SnHg2TeSSe (P21)

SnHg2TeSSe was modelled from CdHg2S2Se (Cmc21) by replacing 50% of the S by Te in an ordered pattern, then replacing Cd by Sn.

Method
Our DFT code relaxed the cell in PBEsol, with our DFT code's soft PAW datasets, plane waves to 420 eV, Gaussian smearing of 0.02 eV. That geometry also served for the hybrid HSE06 (VASP). A copy was also relaxed with the machine-learned potential PET-MAD-S 1.6.

Computing times, on virtual CPUs of a shared Intel Xeon server
Method | k-points | One run
PBEsol (our DFT code) | 4×4×4 | 3.5 min on 1 CPU
r2SCAN (our DFT code) | 4×4×4 | 2.2 min on 2 CPUs
HSE06 (VASP) | 2×2×2 | not given
HSE12 (VASP) | 2×2×2 | not given
PET-MAD-S 1.6 | n/a | under 1 s on 1 CPU
One run is the wall time to compute the 12-atom cell from scratch, at fixed geometry with those k-points, plus any analysis of its bands, orbitals and charges, which differs between methods.

An atom moved by 0.9 Å as the cell relaxed, so its bonds may not be those that it was built with. The cell's proportions changed by 39% as it relaxed. Spin-orbit coupling is left out of the properties listed below, though the crystal holds Hg and Te. The formation energy's elemental references include the S8 molecule.

Properties
Method | Band gap (eV) | Formation energy (eV/atom) | Volume per atom (Å³) | Harmonic-mean electron mass (m_e)
PBEsol | 0.83 | −0.173 | 30.14 | 0.356
HSE06 | 1.47 | n/a | n/a | n/a
PET-MAD-S 1.6 | n/a | −0.220 | 31.98 | n/a

In PBEsol the gap is indirect. r2SCAN in our DFT code disagrees on the harmonic-mean electron mass, giving 0.518 m_e.

Stability
At 0 K, PBEsol finds almost no stiffness against one strain.

Structure
The crystal is monoclinic (P21). Its primitive cell in POSCAR format:
SnHg2TeSSe
1.0
7.2155 -5.2821 0
5.9332 3.2097 0
0 0 6.6367
S Te Se Sn Hg
2 2 2 2 4
Direct
0.9914 0.3043 0.3682
0.0086 0.6957 0.8682
0.6638 0.9882 0.4017
0.3362 0.0118 0.9017
0.7092 0.3989 0.8724
0.2908 0.6011 0.3724
0.6816 0.4155 0.4583
0.3184 0.5845 0.9583
0.0158 0.3136 0.9701
0.9842 0.6864 0.4701
0.7774 0.0134 0.0254
0.2226 0.9866 0.5254